Trigonal Sr2RhAl from first principles

This crystal was modelled from Sr2PdAl (R3m) by replacing Pd by Rh.

How was it computed?
Structure relaxed by r2SCAN in our DFT code. Relaxed separately: the hybrid HSE06 (our DFT code), PBEsol (our DFT code) and the machine-learned potential PET-OMat-S.

Computing times, on virtual CPUs of a shared AMD EPYC server
Method | k-points | One run
r2SCAN (our DFT code) | 10×10×10 | 80 s on 1 CPU
r2SCAN (VASP) | 10×10×10 | not given
PBEsol (our DFT code) | 10×10×10 | 43 s on 1 CPU
MS2 (VASP) | 10×10×10 | not given
HSE06 (our DFT code) | 8×8×8 | 54 s on 6 CPUs
PET-OMat-S | n/a | under 1 s on 1 CPU
PBEsol+DMFT (w2dynamics) | 10×10×10 | not given
One run is the wall time to compute the 4-atom cell from scratch, at fixed geometry with those k-points, plus any analysis of its bands, orbitals and charges, which differs between methods. DMFT's k-points and times are for primitive cells, which can have fewer atoms, and one run covers its bands and all the iterations of its loop.

HSE06 tends to make a metal's bands too wide and its moments too large, so a GGA is often nearer to measurement. The density of states is a broadened average over interpolated bands, and can be 20% or more from the value at the Fermi level itself.

Where are the atoms?
The crystal is trigonal (R3m). Its primitive cell in JSON:
{"lattice_angstrom": [[4.2686, 0.0, 0.0], [-2.1343, -3.6967, 0.0], [0.0, 2.4645, -8.4243]], "species": ["Al", "Sr", "Sr", "Rh"], "fractional": [[0.7545, 0.5091, 0.2636], [0.0006, 0.0012, 0.0018], [0.1751, 0.3502, 0.5253], [0.4209, 0.8418, 0.2626]]}

What does the calculation predict?
Property | Method and value
Formation energy (eV/atom) | r2SCAN gives −0.472, HSE06 gives −0.510, PBEsol gives −0.402, PET-OMat-S gives −0.446
Volume per atom (Å³) | r2SCAN gives 33.23, HSE06 gives 33.12, PBEsol gives 31.98, PET-OMat-S gives 33.54
Bulk modulus (GPa) | r2SCAN gives 28, HSE06 gives 28, PBEsol gives 27, PET-OMat-S gives 31
Density of states at E_F (states/eV per atom) | r2SCAN gives 0.64, HSE06 gives 0.50, PBEsol gives 0.71
Shear modulus (GPa) | r2SCAN gives 9, HSE06 gives 8, PBEsol gives 8, PET-OMat-S gives 13
Debye temperature from elasticity (K) | r2SCAN gives 159, HSE06 gives 154, PBEsol gives 154, PET-OMat-S gives 194

It has no band gap in r2SCAN. It has none in HSE06 either. Dynamical mean-field theory (PBEsol+DMFT in w2dynamics; U = 4.5 eV and J = 0.67 eV on Rh d) describes the paramagnet at 600 K. Such results depend on U and J. The paramagnet is a Fermi liquid. It has a mass enhancement of 1.0 and no large unscreened d moment.

What is known of its stability?
At 0 K, PBEsol finds no imaginary vibration at the zone centre.